Relaxed structures: ScTaO4

In ScTaO4 at 10 GPa, every Sc atom was replaced by Al or Y. Each began in the structure of ScTaO4, and the atoms and the lattice relaxed at 10 GPa within its symmetry.

AlTaO4 (Cmc21), at 10 GPa, relaxed in r2SCAN (VASP):
{"group": "Cmc2_1", "cell": {"a": 3.566, "b": 15.847, "c": 4.741}, "sites": [["Al", "4a", 0, 0.2417, 0.9998], ["O", "4a", 0, 0.1278, 0.8943], ["O", "4a", 0, 0.2638, 0.3803], ["O", "4a", 0, 0.3521, 0.9224], ["O", "4a", 0, 0.4878, 0.5991], ["Ta", "4a", 0, 0.4102, 0.2705]]}

AlTaO4 (Cmc21), at 10 GPa, relaxed in PBEsol (VASP):
{"group": "Cmc2_1", "cell": {"a": 3.58, "b": 15.781, "c": 4.725}, "sites": [["Al", "4a", 0, 0.2408, 0.0031], ["O", "4a", 0, 0.127, 0.8927], ["O", "4a", 0, 0.2647, 0.3849], ["O", "4a", 0, 0.3518, 0.9187], ["O", "4a", 0, 0.4878, 0.5966], ["Ta", "4a", 0, 0.4097, 0.2705]]}

YTaO4 (Cmc21), at 10 GPa, relaxed in r2SCAN (VASP):
{"group": "Cmc2_1", "cell": {"a": 3.827, "b": 14.354, "c": 5.317}, "sites": [["O", "4a", 0, 0.0934, 0.7621], ["O", "4a", 0, 0.2953, 0.4304], ["O", "4a", 0, 0.3329, 0.9313], ["O", "4a", 0, 0.4651, 0.5746], ["Ta", "4a", 0, 0.4136, 0.2131], ["Y", "4a", 0, 0.1815, 0.1551]]}

YTaO4 (Cmc21), at 10 GPa, relaxed in PBEsol (VASP):
{"group": "Cmc2_1", "cell": {"a": 3.822, "b": 14.266, "c": 5.277}, "sites": [["O", "4a", 0, 0.0935, 0.7619], ["O", "4a", 0, 0.2947, 0.4312], ["O", "4a", 0, 0.3313, 0.9304], ["O", "4a", 0, 0.4641, 0.5769], ["Ta", "4a", 0, 0.4133, 0.2132], ["Y", "4a", 0, 0.1818, 0.1531]]}
